Relaxed structures: YScIn2N4

Films of YScIn2N4 with (010) faces were cut to different thicknesses. Each has the bulk's composition, and bare surfaces. Indices refer to the conventional cell of the ordered crystal (C2/m). On the hexagonal axes of the simpler crystal in which Sc and Y aren't told apart, (010) is of the type {11-20}. The in-plane lattice was held at the bulk's, and all atoms relaxed.

The (010) surface of YScIn2N4 (C2/m), 5.0 Å film, relaxed in PBEsol (Quantum ESPRESSO):
24
Lattice="5.7827 0.0003 0 -1.9016 10.5146 0 0 0 16.328" pbc="T T F"
Y 0 0 6.498
In 3.875 2.62 6.542
In 0.006 7.895 6.542
N 2.059 1.342 6.599
N -0.001 3.861 6.551
Sc 1.941 5.257 6.646
N 3.882 6.654 6.551
N 1.822 9.173 6.599
Sc 2.891 0 8.164
N 4.84 1.133 8.164
In 0.999 2.61 8.164
N 2.8 4.146 8.164
Y -0.951 5.257 8.164
N 1.081 6.369 8.164
In 2.882 7.905 8.164
N -0.959 9.382 8.164
N 2.059 1.342 9.729
Sc 1.941 5.257 9.682
N 1.822 9.173 9.729
Y 0 0 9.83
In 3.875 2.62 9.786
N -0.001 3.861 9.777
N 3.882 6.654 9.777
In 0.006 7.895 9.786

The (010) surface of YScIn2N4 (C2/m), 6.7 Å film, relaxed in PBEsol (Quantum ESPRESSO):
32
Lattice="5.7827 0.0003 0 -1.9016 10.5146 0 0 0 17.992" pbc="T T F"
Y 0 0 6.359
N 2.051 1.32 6.511
N 1.83 9.195 6.511
In 3.887 2.689 6.642
N 0.081 3.989 6.627
N 3.8 6.526 6.627
In -0.006 7.826 6.642
Sc 1.941 5.257 6.809
Sc 2.891 0 7.907
N 4.842 1.204 7.938
N -0.96 9.311 7.938
In 1.027 2.577 7.971
In 2.854 7.938 7.971
N 2.854 3.998 8.189
Y -0.951 5.257 8.207
N 1.027 6.517 8.189
Y 0 0 9.785
N 1.978 1.259 9.803
N 1.903 9.256 9.803
In 3.805 2.681 10.021
In 0.076 7.834 10.021
N -0.01 4.054 10.054
Sc 1.941 5.257 10.085
N 3.891 6.461 10.054
Sc 2.891 0 11.183
In 0.945 2.569 11.35
In 2.936 7.946 11.35
N 4.751 1.268 11.365
N -0.87 9.247 11.365
N 2.78 3.938 11.481
N 1.101 6.577 11.481
Y -0.951 5.257 11.633

The (010) surface of YScIn2N4 (C2/m), 8.3 Å film, relaxed in PBEsol (Quantum ESPRESSO):
40
Lattice="5.7827 0.0003 0 -1.9016 10.5146 0 0 0 19.6559" pbc="T T F"
Y 0 0 6.483
N 0.076 3.939 6.543
N 3.805 6.576 6.543
N 2.024 1.313 6.611
In 3.85 2.644 6.593
In 0.031 7.871 6.593
N 1.857 9.202 6.611
Sc 1.941 5.257 6.688
Sc 2.891 0 8.079
N 4.801 1.213 8.075
In 0.991 2.625 8.091
Y -0.951 5.257 8.091
In 2.89 7.89 8.091
N -0.92 9.302 8.075
N 2.835 4.068 8.154
N 1.046 6.447 8.154
Y 0 0 9.828
N 1.998 1.304 9.828
In 3.846 2.594 9.828
N 0.028 3.866 9.828
Sc 1.941 5.257 9.828
N 3.854 6.649 9.828
In 0.035 7.921 9.828
N 1.883 9.211 9.828
N 2.835 4.068 11.501
N 1.046 6.447 11.501
Sc 2.891 0 11.577
N 4.801 1.213 11.58
In 0.991 2.625 11.565
Y -0.951 5.257 11.565
In 2.89 7.89 11.565
N -0.92 9.302 11.58
N 2.024 1.313 13.045
Sc 1.941 5.257 12.968
N 1.857 9.202 13.045
In 3.85 2.644 13.063
N 0.076 3.939 13.113
N 3.805 6.576 13.113
In 0.031 7.871 13.063
Y 0 0 13.172
